Relaxed structures: MnCo2Ga3

Films of MnCo2Ga3 with (110) faces were cut to different thicknesses. Each has the bulk's composition, and bare surfaces. The in-plane lattice was held at the bulk's, and all atoms relaxed.

The (110) surface of MnCo2Ga3 (P4/mmm), 3.9 Å film, spin-polarized, relaxed in PBEsol:
12
Lattice="9.2594 0 0 0 3.9223 0 0 0 14.9611" pbc="T T F"
Ga 4.63 0 6.25
Ga 1.757 0 6.399
Ga 7.503 0 6.399
Mn 0 1.961 6.517
Co 3.245 1.961 6.59
Co 6.014 1.961 6.59
Mn 0 0 8.444
Co 3.245 0 8.371
Co 6.014 0 8.371
Ga 1.757 1.961 8.562
Ga 7.503 1.961 8.562
Ga 4.63 1.961 8.711

The (110) surface of MnCo2Ga3 (P4/mmm), 3.9 Å film, spin-polarized, relaxed in r2SCAN (doubtful):
12
Lattice="9.5205 0 0 0 3.9426 0 0 0 14.9611" pbc="T T F"
Ga 4.76 0 6.303
Ga 1.784 0 6.369
Ga 7.737 0 6.369
Mn 0 1.971 6.379
Co 3.286 1.971 6.57
Co 6.234 1.971 6.57
Co 3.286 0 8.391
Co 6.234 0 8.391
Mn 0 0 8.582
Ga 1.784 1.971 8.592
Ga 7.737 1.971 8.592
Ga 4.76 1.971 8.658

The (110) surface of MnCo2Ga3 (P4/mmm), 5.9 Å film, spin-polarized, relaxed in PBEsol:
18
Lattice="9.2594 0 0 0 3.9223 0 0 0 16.9223" pbc="T T F"
Ga 4.63 0 6.284
Ga 1.76 0 6.374
Ga 7.499 0 6.374
Mn 0 1.961 6.606
Co 3.19 1.961 6.56
Co 6.07 1.961 6.56
Mn 0 0 8.461
Co 3.192 0 8.461
Co 6.067 0 8.461
Ga 1.74 1.961 8.461
Ga 4.63 1.961 8.461
Ga 7.519 1.961 8.461
Mn 0 1.961 10.316
Co 3.19 1.961 10.362
Co 6.07 1.961 10.362
Ga 1.76 0 10.548
Ga 7.499 0 10.548
Ga 4.63 0 10.639

The (110) surface of MnCo2Ga3 (P4/mmm), 5.9 Å film, spin-polarized, relaxed in r2SCAN (doubtful):
18
Lattice="9.5205 0 0 0 3.9426 0 0 0 16.9223" pbc="T T F"
Ga 1.846 0 6.32
Ga 4.76 0 6.332
Ga 7.675 0 6.32
Mn 0 1.971 6.336
Co 3.291 1.971 6.454
Co 6.23 1.971 6.454
Mn 0 0 8.461
Co 3.244 0 8.461
Co 6.276 0 8.461
Ga 1.834 1.971 8.461
Ga 4.76 1.971 8.461
Ga 7.686 1.971 8.461
Co 3.291 1.971 10.468
Co 6.23 1.971 10.468
Ga 1.846 0 10.602
Ga 4.76 0 10.59
Ga 7.675 0 10.602
Mn 0 1.971 10.586

The (110) surface of MnCo2Ga3 (P4/mmm), 7.8 Å film, spin-polarized, relaxed in PBEsol:
24
Lattice="9.2594 0 0 0 3.9223 0 0 0 18.8834" pbc="T T F"
Ga 4.63 0 6.272
Ga 1.745 0 6.357
Ga 7.515 0 6.357
Mn 0 1.961 6.601
Co 3.181 1.961 6.55
Co 6.078 1.961 6.55
Ga 1.716 1.961 8.447
Ga 4.63 1.961 8.443
Ga 7.543 1.961 8.447
Mn 0 0 8.471
Co 3.175 0 8.482
Co 6.084 0 8.482
Ga 1.716 0 10.437
Ga 4.63 0 10.441
Ga 7.543 0 10.437
Mn 0 1.961 10.413
Co 3.175 1.961 10.401
Co 6.084 1.961 10.401
Mn 0 0 12.282
Co 3.181 0 12.333
Co 6.078 0 12.333
Ga 1.745 1.961 12.526
Ga 7.515 1.961 12.526
Ga 4.63 1.961 12.611

The (110) surface of MnCo2Ga3 (P4/mmm), 7.8 Å film, spin-polarized, relaxed in r2SCAN (doubtful):
24
Lattice="9.5205 0 0 0 3.9426 0 0 0 18.8834" pbc="T T F"
Ga 4.76 0 6.31
Ga 1.83 0 6.357
Ga 7.69 0 6.357
Mn 0 1.971 6.395
Co 3.283 1.971 6.47
Co 6.237 1.971 6.47
Ga 1.815 1.971 8.417
Ga 4.76 1.971 8.425
Ga 7.705 1.971 8.417
Mn 0 0 8.475
Co 3.288 0 8.473
Co 6.232 0 8.473
Mn 0 1.971 10.409
Co 3.288 1.971 10.41
Co 6.232 1.971 10.41
Ga 1.815 0 10.466
Ga 4.76 0 10.458
Ga 7.705 0 10.466
Co 3.283 0 12.413
Co 6.237 0 12.413
Mn 0 0 12.488
Ga 1.83 1.971 12.527
Ga 7.69 1.971 12.527
Ga 4.76 1.971 12.573
